Monoclinic RuTeCl from first principles

This crystal was derived from RhTeCl (C2/m) by replacing Rh by Ru.

The geometry is from r2SCAN+rVV10 (VASP, 450 eV cutoff) under symmetry constraints. Single-point runs followed with the hybrid HSE06 (VASP). Values from rev-vdW-DF2 (VASP) follow a separate relaxation.

Computing times, on virtual CPUs of a shared Intel Xeon server
Method | k-points | One run
r2SCAN+rVV10 (VASP) | 11×7×11 | 3.7 min on 16 CPUs
rev-vdW-DF2 (VASP) | 11×7×11 | 2 min on 4 CPUs
HSE06 (VASP) | 6×4×6 | 32 min on 16 CPUs
One run is the wall time to compute the 6-atom cell from scratch, at fixed geometry with those k-points, plus any analysis of its bands, orbitals and charges, which differs between methods.

Spin-orbit coupling is left out of the properties listed below, though the crystal holds Te.

The crystal is monoclinic (C2/m). Its primitive cell in extended XYZ format, in Å:
6
Lattice="0 3.7952 0 6.6245 0 -0.333 -2.828 -1.8976 -5.1208" pbc="T T T"
Cl 2.343 0 -1.374
Cl 1.453 1.898 -4.08
Ru 0.34 0 -2.725
Ru 3.457 1.898 -2.729
Te 4.532 0 -4.045
Te -0.735 1.898 -1.408

Band gap (eV): r2SCAN+rVV10 gives 0.00, HSE06 gives 0.79, rev-vdW-DF2 gives 0.00
Formation energy (eV/atom): r2SCAN+rVV10 gives −0.370, rev-vdW-DF2 gives −0.257
Volume per atom (Å³): r2SCAN+rVV10 gives 22.05, rev-vdW-DF2 gives 22.03

It has no band gap in r2SCAN+rVV10.